Relaxed structures: BaNbO3

In BaNbO3, one O atom in 24 was replaced by N or Cl. All runs used one cell of 40 atoms, in which the atoms and the lattice relaxed.

N substituting for O in BaNbO3 (Pm-3m), 1 in 24, relaxed in r2SCAN:
{"group": "P4/mmm", "cell": {"a": 8.194, "c": 8.214}, "sites": [["Ba", "4j", 0.2493, 0.2493, 0], ["Ba", "4k", 0.2466, 0.2466, 0.5], ["N", "1a", 0, 0, 0], ["Nb", "2g", 0, 0, 0.2409], ["Nb", "2h", 0.5, 0.5, 0.2507], ["Nb", "4i", 0, 0.5, 0.2502], ["O", "1b", 0, 0, 0.5], ["O", "1c", 0.5, 0.5, 0], ["O", "1d", 0.5, 0.5, 0.5], ["O", "2e", 0, 0.5, 0.5], ["O", "2f", 0, 0.5, 0], ["O", "8s", 0, 0.2515, 0.2506], ["O", "8t", 0.2499, 0.5, 0.2505]]}

N substituting for O in BaNbO3 (Pm-3m), 1 in 24, relaxed in PBEsol:
{"group": "P4/mmm", "cell": {"a": 8.14, "c": 8.163}, "sites": [["Ba", "4j", 0.2486, 0.2486, 0], ["Ba", "4k", 0.2468, 0.2468, 0.5], ["N", "1a", 0, 0, 0], ["Nb", "2g", 0, 0, 0.2421], ["Nb", "2h", 0.5, 0.5, 0.2504], ["Nb", "4i", 0, 0.5, 0.2502], ["O", "1b", 0, 0, 0.5], ["O", "1c", 0.5, 0.5, 0], ["O", "1d", 0.5, 0.5, 0.5], ["O", "2e", 0, 0.5, 0.5], ["O", "2f", 0, 0.5, 0], ["O", "8s", 0, 0.2513, 0.2509], ["O", "8t", 0.25, 0.5, 0.2504]]}

N substituting for O in BaNbO3 (Pm-3m), 1 in 24, relaxed in HSE06:
{"group": "P4/mmm", "cell": {"a": 8.154, "c": 8.176}, "sites": [["Ba", "4j", 0.2489, 0.2489, 0], ["Ba", "4k", 0.2465, 0.2465, 0.5], ["N", "1a", 0, 0, 0], ["Nb", "2g", 0, 0, 0.2409], ["Nb", "2h", 0.5, 0.5, 0.2506], ["Nb", "4i", 0, 0.5, 0.2501], ["O", "1b", 0, 0, 0.5], ["O", "1c", 0.5, 0.5, 0], ["O", "1d", 0.5, 0.5, 0.5], ["O", "2e", 0, 0.5, 0.5], ["O", "2f", 0, 0.5, 0], ["O", "8s", 0, 0.2515, 0.2505], ["O", "8t", 0.2499, 0.5, 0.2505]]}

Cl substituting for O in BaNbO3 (Pm-3m), 1 in 24, relaxed in r2SCAN:
{"group": "P4/mmm", "cell": {"a": 8.189, "c": 8.472}, "sites": [["Ba", "4j", 0.2607, 0.2607, 0], ["Ba", "4k", 0.2537, 0.2537, 0.5], ["Cl", "1a", 0, 0, 0], ["Nb", "2g", 0, 0, 0.2751], ["Nb", "2h", 0.5, 0.5, 0.253], ["Nb", "4i", 0, 0.5, 0.2529], ["O", "1b", 0, 0, 0.5], ["O", "1c", 0.5, 0.5, 0], ["O", "1d", 0.5, 0.5, 0.5], ["O", "2e", 0, 0.5, 0.5], ["O", "2f", 0, 0.5, 0], ["O", "8s", 0, 0.2524, 0.2596], ["O", "8t", 0.2504, 0.5, 0.2506]]}

Cl substituting for O in BaNbO3 (Pm-3m), 1 in 24, relaxed in PBEsol:
{"group": "P4/mmm", "cell": {"a": 8.135, "c": 8.405}, "sites": [["Ba", "4j", 0.2606, 0.2606, 0], ["Ba", "4k", 0.2537, 0.2537, 0.5], ["Cl", "1a", 0, 0, 0], ["Nb", "2g", 0, 0, 0.2742], ["Nb", "2h", 0.5, 0.5, 0.2525], ["Nb", "4i", 0, 0.5, 0.2525], ["O", "1b", 0, 0, 0.5], ["O", "1c", 0.5, 0.5, 0], ["O", "1d", 0.5, 0.5, 0.5], ["O", "2e", 0, 0.5, 0.5], ["O", "2f", 0, 0.5, 0], ["O", "8s", 0, 0.2519, 0.2592], ["O", "8t", 0.2503, 0.5, 0.2503]]}

Cl substituting for O in BaNbO3 (Pm-3m), 1 in 24, relaxed in HSE06:
{"group": "P4/mmm", "cell": {"a": 8.151, "c": 8.429}, "sites": [["Ba", "4j", 0.2605, 0.2605, 0], ["Ba", "4k", 0.2529, 0.2529, 0.5], ["Cl", "1a", 0, 0, 0], ["Nb", "2g", 0, 0, 0.2752], ["Nb", "2h", 0.5, 0.5, 0.2538], ["Nb", "4i", 0, 0.5, 0.2535], ["O", "1b", 0, 0, 0.5], ["O", "1c", 0.5, 0.5, 0], ["O", "1d", 0.5, 0.5, 0.5], ["O", "2e", 0, 0.5, 0.5], ["O", "2f", 0, 0.5, 0], ["O", "8s", 0, 0.2534, 0.2596], ["O", "8t", 0.2506, 0.5, 0.2509]]}
